Computed properties of HfW3S4O4 (Cmmm)

This crystal was built from HfTi3O8 (Cmmm; itself made from TiO2 by substitution) by replacing 50% of the O by S in an ordered pattern, then replacing Ti by W.

The geometry is from PBE (VASP, 520 eV cutoff) under symmetry constraints. Single-point runs followed with r2SCAN+rVV10 (VASP). Values from the machine-learned potential MACE-MPA-0 follow a separate relaxation.

Computing times, on virtual CPUs of a shared server
Method | k-points | One run
PBE (VASP) | 6×6×5 | 3.4 min on 2 CPUs
r2SCAN+rVV10 (VASP) | 6×6×5 | 8.6 min on 2 CPUs
MACE-MPA-0 | n/a | under 1 s on 1 CPU
One run is the wall time to compute the 12-atom cell from scratch, at fixed geometry with those k-points, plus any analysis of its bands, orbitals and charges, which differs between methods.

The density of states is a broadened average over interpolated bands, and can be 20% or more from the value at the Fermi level itself. The formation energy's elemental references include the S8 molecule.

Property | Method and value
Formation energy (eV/atom) | PBE gives −1.279
Volume per atom (Å³) | PBE gives 15.23, MACE-MPA-0 gives 16.72
Bulk modulus (GPa) | MACE-MPA-0 gives 98
Density of states within 0.4 eV of E_F (states/eV per atom) | PBE gives 0.40, r2SCAN+rVV10 gives 0.36

It has no band gap in PBE, and the states at the Fermi level are mainly W d. Local-orbital LDA in the program SIESTA disagrees on the formation energy, giving −1.736 eV/atom.

At 0 K, MACE-MPA-0 finds no imaginary vibration at the zone centre.

data_HfW3S4O4
_symmetry_space_group_name_H-M 'Cmmm'
_symmetry_Int_Tables_number 65
_cell_length_a 6.986
_cell_length_b 8.567
_cell_length_c 6.108
_cell_angle_alpha 90
_cell_angle_beta 90
_cell_angle_gamma 90
loop_
_atom_site_label
_atom_site_fract_x
_atom_site_fract_y
_atom_site_fract_z
S1 0 0.2788 0.2602
O1 0.1837 0 0
O2 0.2168 0 0.5
W1 0 0 0.2752
W2 0 0.5 0.5
Hf1 0 0.5 0